Monoclinic CoPd2Ni3 from first principles

The starting structure is that of Ni (P6_3/mmc), with 1/6 of the Ni replaced by Co and 1/3 of the Ni replaced by Pd in one ordered arrangement.

We optimised the atoms and lattice with plane-wave PBEsol in VASP, keeping the symmetry. For comparison we relaxed it with the machine-learned potential MACE-MPA-0.

Computing times, on virtual CPUs of a shared server
Method | k-points | Work | Runs | Total CPU time
PBEsol (VASP) | 10×10×9 | 5 cells of 6 atoms, relaxed | 26 | 5.6 h
MACE-MPA-0 | n/a | 5 cells of 6 atoms, relaxed, some with phonons and elastic constants | 93 | 0.9 min
This crystal was computed as one of a series. A total includes any relaxation, mostly from another method's geometry, and further runs for band edges, spin states, other properties or references, whose cells and meshes can differ.

The density of states is a broadened average over interpolated bands, and can be 20% or more from the value at the Fermi level itself. The spins were started parallel, and another order may lie lower. The k-mesh alone can make changes of about 3% in the density of states, so its trend here is hardly resolved.

Formation energy (eV/atom): PBEsol gives 0.084, MACE-MPA-0 gives 0.083
Spin moment per atom (μB): PBEsol gives 0.75
Volume per atom (Å³): PBEsol gives 11.98, MACE-MPA-0 gives 12.63
Bulk modulus (GPa): MACE-MPA-0 gives 184
Density of states at E_F (states/eV per atom): PBEsol gives 1.42

It has no band gap in PBEsol.

At 0 K, MACE-MPA-0 finds no imaginary vibration in a supercell of 48 atoms. In PBEsol it is unstable against its elements.

The crystal is monoclinic (C2). Its primitive cell in fractional coordinates:
a, b, c = 4.482, 4.482, 4.864 Å; α, β, γ = 117.26°, 117.26°, 60.16°
Co 0.8933 0.1067 0
Ni 0.7484 0.2516 0.5
Ni 0.2531 0.3934 0.001
Ni 0.6066 0.7469 0.999
Pd 0.0882 0.5895 0.5165
Pd 0.4105 0.9118 0.4835